Relaxed structures: SnGeO2

One point defect at a time was put into SnGeO2: Ge vacancy; Sn vacancy; Cu interstitial. The perfect cell has 32 atoms. Its lattice was held, and the atoms relaxed.

A neutral Ge vacancy in SnGeO2 (P4/nmm), 32-atom cell, relaxed in rVV10:
{"group": "I4mm", "cell": {"a": 7.555, "c": 18.86}, "sites": [["Ge", "2a", 0, 0, 0.6735], ["Ge", "4b", 0, 0.5, 0.1765], ["Ge", "8c", 0.2418, 0.2418, 0.0765], ["O", "8d", 0, 0.2371, 0.6303], ["O", "8d", 0, 0.2488, 0.8755], ["O", "8d", 0, 0.2505, 0.3722], ["O", "8d", 0, 0.2813, 0.1213], ["Sn", "2a", 0, 0, 0.4369], ["Sn", "2a", 0, 0, 0.9393], ["Sn", "4b", 0, 0.5, 0.4382], ["Sn", "8c", 0.2472, 0.2472, 0.81]]}

A neutral Sn vacancy in SnGeO2 (P4/nmm), 32-atom cell, relaxed in rVV10:
{"group": "I4mm", "cell": {"a": 7.555, "c": 18.86}, "sites": [["Ge", "2a", 0, 0, 0.3209], ["Ge", "2a", 0, 0, 0.8217], ["Ge", "4b", 0, 0.5, 0.3212], ["Ge", "8c", 0.2485, 0.2485, 0.4294], ["O", "8d", 0, 0.2422, 0.6204], ["O", "8d", 0, 0.2494, 0.8764], ["O", "8d", 0, 0.2496, 0.3748], ["O", "8d", 0, 0.27, 0.1308], ["Sn", "2a", 0, 0, 0.5591], ["Sn", "4b", 0, 0.5, 0.0658], ["Sn", "8c", 0.2463, 0.2463, 0.184]]}

A neutral Cu interstitial in SnGeO2 (P4/nmm), 32-atom cell, relaxed in rVV10:
{"group": "I4mm", "cell": {"a": 7.555, "c": 18.86}, "sites": [["Cu", "2a", 0, 0, 0.2808], ["Ge", "2a", 0, 0, 0.1614], ["Ge", "2a", 0, 0, 0.6808], ["Ge", "4b", 0, 0.5, 0.1773], ["Ge", "8c", 0.2438, 0.2438, 0.5689], ["O", "8d", 0, 0.2471, 0.121], ["O", "8d", 0, 0.249, 0.8798], ["O", "8d", 0, 0.2499, 0.3787], ["O", "8d", 0, 0.2508, 0.6245], ["Sn", "2a", 0, 0, 0.4446], ["Sn", "2a", 0, 0, 0.9448], ["Sn", "4b", 0, 0.5, 0.4437], ["Sn", "8c", 0.2442, 0.2442, 0.814]]}
